Relaxed structures: PbTiO3

In PbTiO3, a fraction x of the Ti atoms was replaced by Zr. Every composition used one cell of 10 atoms with 2 of these sites, and the atoms and the lattice relaxed.

Pb2ZrTiO6 (I4mm), relaxed in LDA (GPAW):
{"group": "I4mm", "cell": {"a": 5.606, "c": 8.21}, "sites": [["O", "2a", 0, 0, 0.0026], ["O", "2a", 0, 0, 0.5181], ["O", "8c", 0.2432, 0.2432, 0.7463], ["Pb", "4b", 0, 0.5, 0.0591], ["Ti", "2a", 0, 0, 0.7818], ["Zr", "2a", 0, 0, 0.2842]]}

Pb2ZrTiO6 (I4mm), relaxed in LAK (VASP):
{"group": "I4mm", "cell": {"a": 5.737, "c": 8.556}, "sites": [["O", "2a", 0, 0, 0.5137], ["O", "2a", 0, 0, 0.9963], ["O", "8c", 0.243, 0.243, 0.7462], ["Pb", "4b", 0, 0.5, 0.0624], ["Ti", "2a", 0, 0, 0.7833], ["Zr", "2a", 0, 0, 0.2874]]}

Pb2ZrTiO6 (I4mm), relaxed in PBE+U (SIESTA):
{"group": "I4mm", "cell": {"a": 5.777, "c": 8.316}, "sites": [["O", "2a", 0, 0, 0.0047], ["O", "2a", 0, 0, 0.519], ["O", "8c", 0.2437, 0.2437, 0.7522], ["Pb", "4b", 0, 0.5, 0.0505], ["Ti", "2a", 0, 0, 0.7774], ["Zr", "2a", 0, 0, 0.2792]]}

PbZrO3 (P4mm), relaxed in PBEsol (VASP):
{"group": "P4mm", "cell": {"a": 4.118, "c": 4.253}, "sites": [["O", "1b", 0.5, 0.5, 0.0267], ["O", "2c", 0, 0.5, 0.4849], ["Pb", "1a", 0, 0, 0.1316], ["Zr", "1b", 0.5, 0.5, 0.5621]]}

PbZrO3 (P4mm), relaxed in LDA (GPAW):
{"group": "P4mm", "cell": {"a": 4.059, "c": 4.216}, "sites": [["O", "1b", 0.5, 0.5, 0.0269], ["O", "2c", 0, 0.5, 0.4828], ["Pb", "1a", 0, 0, 0.1319], ["Zr", "1b", 0.5, 0.5, 0.5659]]}

PbZrO3 (P4mm), relaxed in LAK (VASP):
{"group": "P4mm", "cell": {"a": 4.17, "c": 4.349}, "sites": [["O", "1a", 0, 0, 0.0187], ["O", "2c", 0, 0.5, 0.4849], ["Pb", "1b", 0.5, 0.5, 0.1353], ["Zr", "1a", 0, 0, 0.5665]]}

PbZrO3 (P4mm), relaxed in PBE+U (SIESTA):
{"group": "P4mm", "cell": {"a": 4.176, "c": 4.294}, "sites": [["O", "1a", 0, 0, 0.025], ["O", "2c", 0, 0.5, 0.4916], ["Pb", "1b", 0.5, 0.5, 0.122], ["Zr", "1a", 0, 0, 0.5599]]}
